Computed properties of KNa4I5 (Immm)

The starting structure is a calculated one from the Alexandria database (agm006104248).

Method
HSE06: hybrid DFT (our DFT code), gave the structure
r2SCAN: meta-GGA DFT (our DFT code), relaxed for itself
PET-OMat-S: machine-learned potential, relaxed for itself

Computing times, on virtual CPUs of a shared AMD EPYC server
Method | k-points | One run
HSE06 (our DFT code) | 5×5×5 | 42 s on 8 CPUs
HSE06 (VASP) | 4×4×4 | not given
r2SCAN (our DFT code) | 5×5×5 | 88 s on 1 CPU
r2SCAN+D3(BJ)-ATM (our DFT code) | 5×5×5 | 78 s on 1 CPU
TASK (VASP) | 5×5×5 | not given
HSE12 (VASP) | 4×4×4 | not given
PET-OMat-S | n/a | under 1 s on 1 CPU
One run is the wall time to compute the 10-atom cell from scratch, at fixed geometry with those k-points, plus any analysis of its bands, orbitals and charges, which differs between methods. Semilocal runs correct the energies, forces and stresses of HSE06 (VASP) and HSE12 (VASP) for a coarse k-mesh, and a single run's time leaves them out.

Spin-orbit coupling is left out of the properties listed below, though the crystal holds I. The formation energy's elemental references include the I2 molecule.

Structure
{"space_group": "Immm (No. 71)", "abc_angstrom": [4.653, 6.692, 23.442], "angles": [90, 90, 90], "sites": [["Na", "4i", 0, 0, 0.2043], ["Na", "4i", 0, 0, 0.3974], ["K", "2a", 0, 0, 0], ["I", "2d", 0, 0.5, 0], ["I", "4j", 0.5, 0, 0.1101], ["I", "4j", 0, 0.5, 0.1989]]}

K has 6 I at 3.35 to 3.48 Å; Na has 6 I at 3.21 to 3.35 Å.

Properties
Property | HSE06 | r2SCAN | PET-OMat-S
Band gap (eV) | 4.58 | 4.35 | n/a
Formation energy (eV/atom) | −1.505 | −1.633 | −1.409
Volume per atom (Å³) | 36.50 | 35.97 | 37.20
Bulk modulus (GPa) | n/a | n/a | 14
Harmonic-mean electron mass (m_e) | n/a | 0.300 | n/a
Harmonic-mean hole mass (m_e) | n/a | 0.91 | n/a

In HSE06 the gap is direct; the valence edge is mainly I p; the conduction edge is mainly I s and Na s. TASK in the program VASP disagrees on the band gap, giving 6.68 eV.

Stability
At 0 K, PBEsol in our DFT code finds no imaginary vibration at the zone centre.